Relaxed structures: WMoC2S2

Films of WMoC2S2 with (010) faces were cut to different thicknesses. Each has the bulk's composition, and bare surfaces. Indices refer to the conventional cell of the ordered crystal (Cm). The in-plane lattice was held at the bulk's, and all atoms relaxed.

The (010) surface of WMoC2S2 (Cm), 3.7 Å film, relaxed in LDA (Quantum ESPRESSO):
12
Lattice="5.7976 0.0002 0 -2.8978 6.6437 0 0 0 14.8536" pbc="T T F"
S 3.371 4.767 5.399
S -0.592 2.285 6.014
C 0.628 6.277 6.846
C 2.302 0.241 7.01
Mo -0.646 4.617 7.089
W 2.188 5.067 7.234
W 3.637 1.745 7.62
Mo 0.803 1.295 7.765
C 0.853 3.563 7.844
C 2.076 2.955 8.008
S -2.041 5.607 8.84
S 4.82 1.445 9.454

The (010) surface of WMoC2S2 (Cm), 5.6 Å film, relaxed in LDA (Quantum ESPRESSO):
18
Lattice="5.7976 0.0002 0 -2.8978 6.6437 0 0 0 16.7072" pbc="T T F"
S 1.026 3.241 5.528
C 2.145 0.392 6.25
S 3.792 4.142 6.255
C 0.266 6.23 6.402
Mo 0.642 1.459 6.889
W 1.741 5.06 6.982
W 2.773 0.535 8.354
S 4.558 1.9 8.354
C 1.665 2.351 8.354
C 1.185 3.696 8.354
Mo -0.902 4.169 8.354
S -2.406 6.095 8.354
W 1.741 5.06 9.725
Mo 0.642 1.459 9.818
C 0.266 6.23 10.305
C 2.145 0.392 10.457
S 3.792 4.142 10.452
S 1.026 3.241 11.179
